Relaxed structures: Ca2Pt3CuGa4

In Ca2Pt3CuGa4, one Cu atom in 4 was replaced by Ag or Au. All runs used one cell of 40 atoms, in which the atoms and the lattice relaxed.

Ca2Pt3CuGa4 (P-4m2), relaxed in r2SCAN+D3(BJ)-ATM:
{"group": "P-4m2", "cell": {"a": 4.217, "c": 10.314}, "sites": [["Ca", "2g", 0, 0.5, 0.753], ["Cu", "1b", 0.5, 0.5, 0], ["Ga", "1c", 0.5, 0.5, 0.5], ["Ga", "1d", 0, 0, 0.5], ["Ga", "2g", 0, 0.5, 0.1252], ["Pt", "1a", 0, 0, 0], ["Pt", "2g", 0, 0.5, 0.3644]]}

Ca2Pt3CuGa4 (P-4m2), relaxed in HISS:
{"group": "P-4m2", "cell": {"a": 4.312, "c": 10.056}, "sites": [["Ca", "2g", 0, 0.5, 0.7524], ["Cu", "1b", 0.5, 0.5, 0], ["Ga", "1c", 0.5, 0.5, 0.5], ["Ga", "1d", 0, 0, 0.5], ["Ga", "2g", 0, 0.5, 0.1217], ["Pt", "1a", 0, 0, 0], ["Pt", "2g", 0, 0.5, 0.3666]]}

Ag substituting for Cu in Ca2Pt3CuGa4 (P-4m2), 1 in 4, relaxed in r2SCAN:
{"group": "I-4m2", "cell": {"a": 8.522, "c": 20.596}, "sites": [["Ag", "2a", 0, 0, 0], ["Ca", "8i", 0, 0.247, 0.6243], ["Ca", "8i", 0, 0.2511, 0.1243], ["Cu", "2b", 0, 0, 0.5], ["Cu", "4f", 0, 0.5, 0.0023], ["Ga", "2c", 0, 0.5, 0.25], ["Ga", "2d", 0, 0.5, 0.75], ["Ga", "4e", 0, 0, 0.2504], ["Ga", "8h", 0.2497, 0.2503, 0.25], ["Ga", "8i", 0, 0.2492, 0.4377], ["Ga", "8i", 0, 0.2639, 0.936], ["Pt", "8g", 0.2498, 0.2498, 0], ["Pt", "8i", 0, 0.2493, 0.8165], ["Pt", "8i", 0, 0.2505, 0.3173]]}

Ag substituting for Cu in Ca2Pt3CuGa4 (P-4m2), 1 in 4, relaxed in PBEsol:
{"group": "I-4m2", "cell": {"a": 8.406, "c": 20.814}, "sites": [["Ag", "2a", 0, 0, 0], ["Ca", "8i", 0, 0.247, 0.6247], ["Ca", "8i", 0, 0.2506, 0.1244], ["Cu", "2b", 0, 0, 0.5], ["Cu", "4f", 0, 0.5, 0.0024], ["Ga", "2c", 0, 0.5, 0.25], ["Ga", "2d", 0, 0.5, 0.75], ["Ga", "4e", 0, 0, 0.2506], ["Ga", "8h", 0.2495, 0.2505, 0.25], ["Ga", "8i", 0, 0.2492, 0.4367], ["Ga", "8i", 0, 0.2639, 0.9351], ["Pt", "8g", 0.2499, 0.2499, 0.5], ["Pt", "8i", 0, 0.2492, 0.8172], ["Pt", "8i", 0, 0.2507, 0.3181]]}

Ag substituting for Cu in Ca2Pt3CuGa4 (P-4m2), 1 in 4, relaxed in r2SCAN+D3(BJ)-ATM:
{"group": "I-4m2", "cell": {"a": 8.463, "c": 20.644}, "sites": [["Ag", "2a", 0, 0, 0], ["Ca", "8i", 0, 0.247, 0.6245], ["Ca", "8i", 0, 0.2509, 0.1244], ["Cu", "2b", 0, 0, 0.5], ["Cu", "4f", 0, 0.5, 0.0024], ["Ga", "2c", 0, 0.5, 0.25], ["Ga", "2d", 0, 0.5, 0.75], ["Ga", "4e", 0, 0, 0.2504], ["Ga", "8h", 0.2497, 0.2503, 0.25], ["Ga", "8i", 0, 0.2493, 0.4373], ["Ga", "8i", 0, 0.2641, 0.9357], ["Pt", "8g", 0.25, 0.25, 0.5], ["Pt", "8i", 0, 0.2493, 0.8169], ["Pt", "8i", 0, 0.2505, 0.3176]]}

Ag substituting for Cu in Ca2Pt3CuGa4 (P-4m2), 1 in 4, relaxed in HSE06:
{"group": "I-4m2", "cell": {"a": 8.664, "c": 20.237}, "sites": [["Ag", "2a", 0, 0, 0], ["Ca", "8i", 0, 0.2475, 0.6241], ["Ca", "8i", 0, 0.2511, 0.1243], ["Cu", "2b", 0, 0, 0.5], ["Cu", "4f", 0, 0.5, 0.0023], ["Ga", "2c", 0, 0.5, 0.25], ["Ga", "2d", 0, 0.5, 0.75], ["Ga", "4e", 0, 0, 0.2505], ["Ga", "8h", 0.2494, 0.2506, 0.25], ["Ga", "8i", 0, 0.2487, 0.4394], ["Ga", "8i", 0, 0.2622, 0.9369], ["Pt", "8g", 0.249, 0.249, 0], ["Pt", "8i", 0, 0.2494, 0.8155], ["Pt", "8i", 0, 0.2506, 0.317]]}

Ag substituting for Cu in Ca2Pt3CuGa4 (P-4m2), 1 in 4, relaxed in HISS:
{"group": "I-4m2", "cell": {"a": 8.667, "c": 20.065}, "sites": [["Ag", "2a", 0, 0, 0], ["Ca", "8i", 0, 0.2476, 0.6244], ["Ca", "8i", 0, 0.2511, 0.1247], ["Cu", "2b", 0, 0, 0.5], ["Cu", "4f", 0, 0.5, 0.0024], ["Ga", "2c", 0, 0.5, 0.25], ["Ga", "2d", 0, 0.5, 0.75], ["Ga", "4e", 0, 0, 0.2505], ["Ga", "8h", 0.2494, 0.2506, 0.25], ["Ga", "8i", 0, 0.2488, 0.4397], ["Ga", "8i", 0, 0.2621, 0.9371], ["Pt", "8g", 0.2489, 0.2489, 0], ["Pt", "8i", 0, 0.2494, 0.8152], ["Pt", "8i", 0, 0.2507, 0.3167]]}

Au substituting for Cu in Ca2Pt3CuGa4 (P-4m2), 1 in 4, relaxed in r2SCAN:
{"group": "I-4m2", "cell": {"a": 8.538, "c": 20.525}, "sites": [["Au", "2a", 0, 0, 0], ["Ca", "8i", 0, 0.248, 0.6241], ["Ca", "8i", 0, 0.2493, 0.1237], ["Cu", "2b", 0, 0, 0.5], ["Cu", "4f", 0, 0.5, 0.0019], ["Ga", "2c", 0, 0.5, 0.25], ["Ga", "2d", 0, 0.5, 0.75], ["Ga", "4e", 0, 0, 0.2505], ["Ga", "8h", 0.2495, 0.2505, 0.25], ["Ga", "8i", 0, 0.2498, 0.4377], ["Ga", "8i", 0, 0.262, 0.9364], ["Pt", "8g", 0.2487, 0.2487, 0.5], ["Pt", "8i", 0, 0.2494, 0.8163], ["Pt", "8i", 0, 0.2506, 0.3172]]}

Au substituting for Cu in Ca2Pt3CuGa4 (P-4m2), 1 in 4, relaxed in PBEsol:
{"group": "I-4m2", "cell": {"a": 8.428, "c": 20.722}, "sites": [["Au", "2a", 0, 0, 0], ["Ca", "8i", 0, 0.2476, 0.6244], ["Ca", "8i", 0, 0.2492, 0.1237], ["Cu", "2b", 0, 0, 0.5], ["Cu", "4f", 0, 0.5, 0.002], ["Ga", "2c", 0, 0.5, 0.25], ["Ga", "2d", 0, 0.5, 0.75], ["Ga", "4e", 0, 0, 0.2508], ["Ga", "8h", 0.2492, 0.2508, 0.25], ["Ga", "8i", 0, 0.2496, 0.437], ["Ga", "8i", 0, 0.2627, 0.9353], ["Pt", "8g", 0.2492, 0.2492, 0.5], ["Pt", "8i", 0, 0.2491, 0.8168], ["Pt", "8i", 0, 0.2509, 0.318]]}

Au substituting for Cu in Ca2Pt3CuGa4 (P-4m2), 1 in 4, relaxed in r2SCAN+D3(BJ)-ATM:
{"group": "I-4m2", "cell": {"a": 8.481, "c": 20.569}, "sites": [["Au", "2a", 0, 0, 0], ["Ca", "8i", 0, 0.2479, 0.6243], ["Ca", "8i", 0, 0.2493, 0.1237], ["Cu", "2b", 0, 0, 0.5], ["Cu", "4f", 0, 0.5, 0.0019], ["Ga", "2c", 0, 0.5, 0.25], ["Ga", "2d", 0, 0.5, 0.75], ["Ga", "4e", 0, 0, 0.2506], ["Ga", "8h", 0.2494, 0.2506, 0.25], ["Ga", "8i", 0, 0.2498, 0.4374], ["Ga", "8i", 0, 0.2624, 0.936], ["Pt", "8g", 0.2488, 0.2488, 0.5], ["Pt", "8i", 0, 0.2492, 0.8166], ["Pt", "8i", 0, 0.2507, 0.3176]]}

Au substituting for Cu in Ca2Pt3CuGa4 (P-4m2), 1 in 4, relaxed in HSE06:
{"group": "I-4m2", "cell": {"a": 8.655, "c": 20.27}, "sites": [["Au", "2a", 0, 0, 0], ["Ca", "8i", 0, 0.2485, 0.6239], ["Ca", "8i", 0, 0.2493, 0.1239], ["Cu", "2b", 0, 0, 0.5], ["Cu", "4f", 0, 0.5, 0.0015], ["Ga", "2c", 0, 0.5, 0.25], ["Ga", "2d", 0, 0.5, 0.75], ["Ga", "4e", 0, 0, 0.2508], ["Ga", "8h", 0.2492, 0.2508, 0.25], ["Ga", "8i", 0, 0.2496, 0.4391], ["Ga", "8i", 0, 0.26, 0.937], ["Pt", "8g", 0.2495, 0.2495, 0.5], ["Pt", "8i", 0, 0.2494, 0.8154], ["Pt", "8i", 0, 0.2508, 0.3171]]}

Au substituting for Cu in Ca2Pt3CuGa4 (P-4m2), 1 in 4, relaxed in HISS:
{"group": "I-4m2", "cell": {"a": 8.658, "c": 20.101}, "sites": [["Au", "2a", 0, 0, 0], ["Ca", "8i", 0, 0.2486, 0.6242], ["Ca", "8i", 0, 0.2493, 0.1242], ["Cu", "2b", 0, 0, 0.5], ["Cu", "4f", 0, 0.5, 0.0013], ["Ga", "2c", 0, 0.5, 0.25], ["Ga", "2d", 0, 0.5, 0.75], ["Ga", "4e", 0, 0, 0.251], ["Ga", "8h", 0.249, 0.251, 0.25], ["Ga", "8i", 0, 0.2496, 0.4397], ["Ga", "8i", 0, 0.2596, 0.9371], ["Pt", "8g", 0.2499, 0.2499, 0.5], ["Pt", "8i", 0, 0.2493, 0.815], ["Pt", "8i", 0, 0.251, 0.3171]]}
